Relaxed structures: AuSnSb

In AuSnSb, one Au atom in 12 (site 1 of 3) was replaced by Zn or Pt. All runs used one cell of 36 atoms, in which the atoms and the lattice relaxed.

AuSnSb (R3), relaxed in r2SCAN:
{"group": "R3", "cell": {"a": 6.86, "c": 16.873}, "sites": [["Au", "3a", 0, 0, 0.4924], ["Au", "3a", 0, 0, 0.8298], ["Au", "3a", 0, 0, 0.9986], ["Sb", "9b", 0.0407, 0.3404, 0.393], ["Sn", "9b", 0.0286, 0.73, 0.2485]]}

AuSnSb (R3), relaxed in PBEsol:
{"group": "R3", "cell": {"a": 6.803, "c": 16.711}, "sites": [["Au", "3a", 0, 0, 0.1683], ["Au", "3a", 0, 0, 0.5072], ["Au", "3a", 0, 0, 0.9997], ["Sb", "9b", 0.0081, 0.3758, 0.9399], ["Sn", "9b", 0.064, 0.6919, 0.4198]]}

AuSnSb (R3), relaxed in r2SCAN+SOC:
{"group": "R3", "cell": {"a": 6.865, "c": 16.74}, "sites": [["Au", "3a", 0, 0, 0.0007], ["Au", "3a", 0, 0, 0.1703], ["Au", "3a", 0, 0, 0.5076], ["Sb", "9b", 0.0064, 0.3729, 0.9398], ["Sn", "9b", 0.0617, 0.6938, 0.4188]]}

AuSnSb (R3), relaxed in HSE06:
{"group": "R3", "cell": {"a": 6.822, "c": 16.936}, "sites": [["Au", "3a", 0, 0, 0.001], ["Au", "3a", 0, 0, 0.169], ["Au", "3a", 0, 0, 0.5083], ["Sb", "9b", 0.0088, 0.3768, 0.9409], ["Sn", "9b", 0.0648, 0.6969, 0.4178]]}

AuSnSb (R3), relaxed in HISS:
{"group": "R3", "cell": {"a": 6.806, "c": 16.858}, "sites": [["Au", "3a", 0, 0, 0.0013], ["Au", "3a", 0, 0, 0.1699], ["Au", "3a", 0, 0, 0.5083], ["Sb", "9b", 0.0075, 0.3758, 0.9411], ["Sn", "9b", 0.0647, 0.6977, 0.4172]]}

Zn substituting for Au (site 1 of 3) in AuSnSb (R3), 1 in 12, relaxed in r2SCAN:
{"group": "R3", "cell": {"a": 13.731, "c": 16.786}, "sites": [["Au", "3a", 0, 0, 0.4926], ["Au", "3a", 0, 0, 0.8443], ["Au", "9b", 0.0004, 0.4981, 0.4916], ["Au", "9b", 0.0027, 0.5046, 0.8288], ["Au", "9b", 0.1652, 0.8311, 0.3327], ["Sb", "9b", 0.006, 0.3173, 0.0584], ["Sb", "9b", 0.0159, 0.8579, 0.7284], ["Sb", "9b", 0.1508, 0.6679, 0.725], ["Sb", "9b", 0.17, 0.1495, 0.3933], ["Sn", "9b", 0.0278, 0.1812, 0.5835], ["Sn", "9b", 0.0314, 0.6816, 0.5815], ["Sn", "9b", 0.149, 0.0135, 0.2481], ["Sn", "9b", 0.1501, 0.4572, 0.5765], ["Zn", "3a", 0, 0, 0.003]]}

Zn substituting for Au (site 1 of 3) in AuSnSb (R3), 1 in 12, relaxed in PBEsol:
{"group": "R3", "cell": {"a": 13.637, "c": 16.571}, "sites": [["Au", "3a", 0, 0, 0.4925], ["Au", "3a", 0, 0, 0.8463], ["Au", "9b", 0.0004, 0.4997, 0.4921], ["Au", "9b", 0.0011, 0.5026, 0.8305], ["Au", "9b", 0.166, 0.8318, 0.3345], ["Sb", "9b", 0.0007, 0.8162, 0.059], ["Sb", "9b", 0.0051, 0.3163, 0.0593], ["Sb", "9b", 0.0151, 0.8582, 0.7294], ["Sb", "9b", 0.1702, 0.1493, 0.3929], ["Sn", "9b", 0.0293, 0.1835, 0.5815], ["Sn", "9b", 0.0317, 0.6854, 0.5798], ["Sn", "9b", 0.1467, 0.0118, 0.2454], ["Sn", "9b", 0.1516, 0.4585, 0.5749], ["Zn", "3a", 0, 0, 0.0056]]}

Zn substituting for Au (site 1 of 3) in AuSnSb (R3), 1 in 12, relaxed in r2SCAN+SOC:
{"group": "R3", "cell": {"a": 13.742, "c": 16.662}, "sites": [["Au", "3a", 0, 0, 0.4926], ["Au", "3a", 0, 0, 0.8427], ["Au", "9b", 0.002, 0.5038, 0.829], ["Au", "9b", 0.1654, 0.3337, 0.8247], ["Au", "9b", 0.1659, 0.8317, 0.3334], ["Sb", "9b", 0.0057, 0.3176, 0.0594], ["Sb", "9b", 0.0158, 0.8564, 0.729], ["Sb", "9b", 0.1502, 0.6667, 0.7253], ["Sb", "9b", 0.1698, 0.1501, 0.3937], ["Sn", "9b", 0.0277, 0.1817, 0.5826], ["Sn", "9b", 0.0299, 0.6814, 0.581], ["Sn", "9b", 0.1491, 0.0131, 0.2475], ["Sn", "9b", 0.1498, 0.4585, 0.576], ["Zn", "3a", 0, 0, 0.0028]]}

Zn substituting for Au (site 1 of 3) in AuSnSb (R3), 1 in 12, relaxed in HSE06:
{"group": "R3", "cell": {"a": 13.668, "c": 16.829}, "sites": [["Au", "3a", 0, 0, 0.4924], ["Au", "3a", 0, 0, 0.8448], ["Au", "9b", 0.0001, 0.4983, 0.491], ["Au", "9b", 0.002, 0.5041, 0.8302], ["Au", "9b", 0.1661, 0.8322, 0.3335], ["Sb", "9b", 0.0066, 0.3153, 0.0575], ["Sb", "9b", 0.016, 0.8584, 0.7281], ["Sb", "9b", 0.1482, 0.6667, 0.7247], ["Sb", "9b", 0.1702, 0.1489, 0.3927], ["Sn", "9b", 0.0288, 0.1812, 0.5839], ["Sn", "9b", 0.0317, 0.6818, 0.5816], ["Sn", "9b", 0.1491, 0.0144, 0.2484], ["Sn", "9b", 0.1495, 0.4559, 0.5751], ["Zn", "3a", 0, 0, 0.005]]}

Pt substituting for Au (site 1 of 3) in AuSnSb (R3), 1 in 12, relaxed in r2SCAN:
{"group": "R3", "cell": {"a": 13.677, "c": 16.869}, "sites": [["Au", "3a", 0, 0, 0.4917], ["Au", "3a", 0, 0, 0.8282], ["Au", "9b", 0, 0.5015, 0.998], ["Au", "9b", 0.0036, 0.5021, 0.8296], ["Au", "9b", 0.1667, 0.8327, 0.8255], ["Pt", "3a", 0, 0, 0.9949], ["Sb", "9b", 0.0027, 0.8235, 0.0592], ["Sb", "9b", 0.0033, 0.3178, 0.0601], ["Sb", "9b", 0.0179, 0.8541, 0.7257], ["Sb", "9b", 0.1718, 0.1503, 0.3938], ["Sn", "9b", 0.0318, 0.1848, 0.5807], ["Sn", "9b", 0.0337, 0.6851, 0.5822], ["Sn", "9b", 0.1485, 0.0141, 0.249], ["Sn", "9b", 0.1544, 0.4761, 0.5854]]}

Pt substituting for Au (site 1 of 3) in AuSnSb (R3), 1 in 12, relaxed in PBEsol:
{"group": "R3", "cell": {"a": 13.559, "c": 16.736}, "sites": [["Au", "3a", 0, 0, 0.4922], ["Au", "3a", 0, 0, 0.8293], ["Au", "9b", 0.0036, 0.5027, 0.8315], ["Au", "9b", 0.1651, 0.8317, 0.3328], ["Au", "9b", 0.1669, 0.334, 0.8255], ["Pt", "3a", 0, 0, 0.9954], ["Sb", "9b", 0.0033, 0.8236, 0.06], ["Sb", "9b", 0.0047, 0.3182, 0.0603], ["Sb", "9b", 0.0187, 0.8553, 0.7255], ["Sb", "9b", 0.1724, 0.1503, 0.3945], ["Sn", "9b", 0.0319, 0.1872, 0.5788], ["Sn", "9b", 0.034, 0.6858, 0.5812], ["Sn", "9b", 0.1472, 0.0131, 0.2479], ["Sn", "9b", 0.1553, 0.4748, 0.5837]]}

Pt substituting for Au (site 1 of 3) in AuSnSb (R3), 1 in 12, relaxed in r2SCAN+SOC:
{"group": "R3", "cell": {"a": 13.684, "c": 16.765}, "sites": [["Au", "3a", 0, 0, 0.4918], ["Au", "3a", 0, 0, 0.8276], ["Au", "9b", 0, 0.5016, 0.9984], ["Au", "9b", 0.0032, 0.5018, 0.8292], ["Au", "9b", 0.1668, 0.8329, 0.8255], ["Pt", "3a", 0, 0, 0.9953], ["Sb", "9b", 0.0024, 0.8233, 0.06], ["Sb", "9b", 0.0029, 0.3182, 0.0605], ["Sb", "9b", 0.0179, 0.8535, 0.7261], ["Sb", "9b", 0.1712, 0.1503, 0.3942], ["Sn", "9b", 0.0307, 0.1843, 0.5802], ["Sn", "9b", 0.0328, 0.6846, 0.5818], ["Sn", "9b", 0.1489, 0.0135, 0.2484], ["Sn", "9b", 0.1548, 0.477, 0.5851]]}

Pt substituting for Au (site 1 of 3) in AuSnSb (R3), 1 in 12, relaxed in HSE06:
{"group": "R3", "cell": {"a": 13.594, "c": 16.944}, "sites": [["Au", "3a", 0, 0, 0.491], ["Au", "3a", 0, 0, 0.8291], ["Au", "9b", 0.0039, 0.5024, 0.8307], ["Au", "9b", 0.1641, 0.8308, 0.3313], ["Au", "9b", 0.1665, 0.3338, 0.8247], ["Pt", "3a", 0, 0, 0.9949], ["Sb", "9b", 0.0031, 0.8233, 0.0593], ["Sb", "9b", 0.0047, 0.3186, 0.0596], ["Sb", "9b", 0.0191, 0.8562, 0.7249], ["Sb", "9b", 0.1726, 0.1492, 0.3932], ["Sn", "9b", 0.0324, 0.185, 0.5805], ["Sn", "9b", 0.0355, 0.6847, 0.5829], ["Sn", "9b", 0.1482, 0.0148, 0.249], ["Sn", "9b", 0.1534, 0.4758, 0.5865]]}

Pt substituting for Au (site 1 of 3) in AuSnSb (R3), 1 in 12, relaxed in HISS:
{"group": "R3", "cell": {"a": 13.558, "c": 16.881}, "sites": [["Au", "3a", 0, 0, 0.4904], ["Au", "3a", 0, 0, 0.8284], ["Au", "9b", 0.004, 0.5018, 0.8298], ["Au", "9b", 0.164, 0.8306, 0.331], ["Au", "9b", 0.1665, 0.3336, 0.825], ["Pt", "3a", 0, 0, 0.9951], ["Sb", "9b", 0.0023, 0.8226, 0.0591], ["Sb", "9b", 0.0033, 0.3182, 0.0593], ["Sb", "9b", 0.0193, 0.8559, 0.7247], ["Sb", "9b", 0.1724, 0.149, 0.3927], ["Sn", "9b", 0.0324, 0.1842, 0.5809], ["Sn", "9b", 0.0358, 0.6849, 0.5834], ["Sn", "9b", 0.1485, 0.0149, 0.2495], ["Sn", "9b", 0.1533, 0.4768, 0.5874]]}
